Relaxed structures: SiCl4

Hydrostatic pressure was applied to SiCl4. The atoms and the lattice relaxed at each pressure.

SiCl4 (I-43m), relaxed in LDA (ABINIT):
{"group": "I-43m", "cell": {"a": 6.638}, "sites": [["Cl", "8c", 0.1752, 0.1752, 0.1752], ["Si", "2a", 0, 0, 0]]}

SiCl4 (I-43m), relaxed in r2SCAN+D4 (our DFT code):
{"group": "I-43m", "cell": {"a": 6.922}, "sites": [["Cl", "8c", 0.1685, 0.1685, 0.1685], ["Si", "2a", 0, 0, 0]]}

SiCl4 (I-43m), at 0.5 GPa, relaxed in HSE06+D3 (VASP):
{"group": "I-43m", "cell": {"a": 6.888}, "sites": [["Cl", "8c", 0.1688, 0.1688, 0.1688], ["Si", "2a", 0, 0, 0]]}

SiCl4 (I-43m), at 0.5 GPa, relaxed in rVV10 (our DFT code):
{"group": "I-43m", "cell": {"a": 6.679}, "sites": [["Cl", "8c", 0.1763, 0.1763, 0.1763], ["Si", "2a", 0, 0, 0]]}

SiCl4 (I-43m), at 0.5 GPa, relaxed in r2SCAN+D3(BJ) (our DFT code):
{"group": "I-43m", "cell": {"a": 6.722}, "sites": [["Cl", "8c", 0.1733, 0.1733, 0.1733], ["Si", "2a", 0, 0, 0]]}

SiCl4 (I-43m), at 0.5 GPa, relaxed in LDA (ABINIT):
{"group": "I-43m", "cell": {"a": 6.513}, "sites": [["Cl", "8c", 0.1783, 0.1783, 0.1783], ["Si", "2a", 0, 0, 0]]}

SiCl4 (I-43m), at 0.5 GPa, relaxed in r2SCAN+D4 (our DFT code):
{"group": "I-43m", "cell": {"a": 6.735}, "sites": [["Cl", "8c", 0.173, 0.173, 0.173], ["Si", "2a", 0, 0, 0]]}

SiCl4 (I-43m), at 1 GPa, relaxed in HSE06+D3 (VASP):
{"group": "I-43m", "cell": {"a": 6.731}, "sites": [["Cl", "8c", 0.1725, 0.1725, 0.1725], ["Si", "2a", 0, 0, 0]]}

SiCl4 (I-43m), at 1 GPa, relaxed in rVV10 (our DFT code):
{"group": "I-43m", "cell": {"a": 6.585}, "sites": [["Cl", "8c", 0.1786, 0.1786, 0.1786], ["Si", "2a", 0, 0, 0]]}

SiCl4 (I-43m), at 1 GPa, relaxed in r2SCAN+D3(BJ) (our DFT code):
{"group": "I-43m", "cell": {"a": 6.612}, "sites": [["Cl", "8c", 0.176, 0.176, 0.176], ["Si", "2a", 0, 0, 0]]}

SiCl4 (I-43m), at 1 GPa, relaxed in LDA (ABINIT):
{"group": "I-43m", "cell": {"a": 6.426}, "sites": [["Cl", "8c", 0.1806, 0.1806, 0.1806], ["Si", "2a", 0, 0, 0]]}

SiCl4 (I-43m), at 1 GPa, relaxed in r2SCAN+D4 (our DFT code):
{"group": "I-43m", "cell": {"a": 6.623}, "sites": [["Cl", "8c", 0.1758, 0.1758, 0.1758], ["Si", "2a", 0, 0, 0]]}

SiCl4 (I-43m), at 1.5 GPa, relaxed in HSE06+D3 (VASP):
{"group": "I-43m", "cell": {"a": 6.622}, "sites": [["Cl", "8c", 0.1751, 0.1751, 0.1751], ["Si", "2a", 0, 0, 0]]}

SiCl4 (I-43m), at 1.5 GPa, relaxed in rVV10 (our DFT code):
{"group": "I-43m", "cell": {"a": 6.513}, "sites": [["Cl", "8c", 0.1804, 0.1804, 0.1804], ["Si", "2a", 0, 0, 0]]}

SiCl4 (I-43m), at 1.5 GPa, relaxed in r2SCAN+D3(BJ) (our DFT code):
{"group": "I-43m", "cell": {"a": 6.531}, "sites": [["Cl", "8c", 0.178, 0.178, 0.178], ["Si", "2a", 0, 0, 0]]}

SiCl4 (I-43m), at 1.5 GPa, relaxed in LDA (ABINIT):
{"group": "I-43m", "cell": {"a": 6.36}, "sites": [["Cl", "8c", 0.1823, 0.1823, 0.1823], ["Si", "2a", 0, 0, 0]]}

SiCl4 (I-43m), at 1.5 GPa, relaxed in r2SCAN+D4 (our DFT code):
{"group": "I-43m", "cell": {"a": 6.541}, "sites": [["Cl", "8c", 0.1778, 0.1778, 0.1778], ["Si", "2a", 0, 0, 0]]}

SiCl4 (I-43m), at 2 GPa, relaxed in HSE06+D3 (VASP):
{"group": "I-43m", "cell": {"a": 6.538}, "sites": [["Cl", "8c", 0.1772, 0.1772, 0.1772], ["Si", "2a", 0, 0, 0]]}

SiCl4 (I-43m), at 2 GPa, relaxed in rVV10 (our DFT code):
{"group": "I-43m", "cell": {"a": 6.454}, "sites": [["Cl", "8c", 0.1818, 0.1818, 0.1818], ["Si", "2a", 0, 0, 0]]}

SiCl4 (I-43m), at 2 GPa, relaxed in r2SCAN+D3(BJ) (our DFT code):
{"group": "I-43m", "cell": {"a": 6.466}, "sites": [["Cl", "8c", 0.1796, 0.1796, 0.1796], ["Si", "2a", 0, 0, 0]]}

SiCl4 (I-43m), at 2 GPa, relaxed in LDA (ABINIT):
{"group": "I-43m", "cell": {"a": 6.307}, "sites": [["Cl", "8c", 0.1837, 0.1837, 0.1837], ["Si", "2a", 0, 0, 0]]}

SiCl4 (I-43m), at 2 GPa, relaxed in r2SCAN+D4 (our DFT code):
{"group": "I-43m", "cell": {"a": 6.475}, "sites": [["Cl", "8c", 0.1794, 0.1794, 0.1794], ["Si", "2a", 0, 0, 0]]}
